Cs3HF2 (Immm)

The starting structure is that of CsF (Fm-3m), with 1/3 of the F replaced by H in one ordered arrangement.

Method
Structure relaxed by r2SCAN in the program VASP. Also run on that structure: the hybrid HSE06@PBE (GPAW). Relaxed separately: PBEsol (VASP) and the machine-learned potential SevenNet-l3i5.

Computing times, on virtual CPUs of a shared Intel Xeon server
Method | k-points | One run
r2SCAN (VASP) | 6×6×6 | not given
PBEsol (VASP) | 6×6×6 | not given
SCAN (VASP) | 6×6×6 | not given
HSE06@PBE (GPAW) | 4×4×4 | 6.9 min on 2 CPUs
SevenNet-l3i5 | n/a | under 1 s on 1 CPU
One run is the wall time to compute the 6-atom cell from scratch, at fixed geometry with those k-points, plus any analysis of its bands, orbitals and charges, which differs between methods.

Structure
The crystal is orthorhombic (Immm). Its primitive cell in POSCAR format:
Cs3HF2
1.0
4.3103 0 0
0 6.1082 0
2.1551 -3.0541 6.4955
H F Cs
1 2 3
Direct
0 0.5 0
0.6655 0.8345 0.6689
0.3345 0.1655 0.3311
0 0 0
0.6745 0.3255 0.6511
0.3255 0.6745 0.3489

Cs has 4 F at 2.99 to 3.06 and 2 H at 3.05 to 3.13 Å.

Stability
At 0 K, PBEsol finds no imaginary vibration at the zone centre.

Properties
Band gap (eV): r2SCAN gives 3.63, HSE06@PBE gives 4.39, PBEsol gives 3.16
Formation energy (eV/atom): r2SCAN gives −1.999, PBEsol gives −1.846, SevenNet-l3i5 gives −1.813
Volume per atom (Å³): r2SCAN gives 28.50, PBEsol gives 27.50, SevenNet-l3i5 gives 30.41
Bulk modulus (GPa): PBEsol gives 19, SevenNet-l3i5 gives 12
Shear modulus (GPa): PBEsol gives 10, SevenNet-l3i5 gives 7
Debye temperature from elasticity (K): PBEsol gives 164, SevenNet-l3i5 gives 144
Highest TO phonon at Γ (cm⁻¹): PBEsol gives 587, SevenNet-l3i5 gives 560

In r2SCAN the gap is indirect; the valence edge is mainly H s; the conduction edge is mainly Cs d.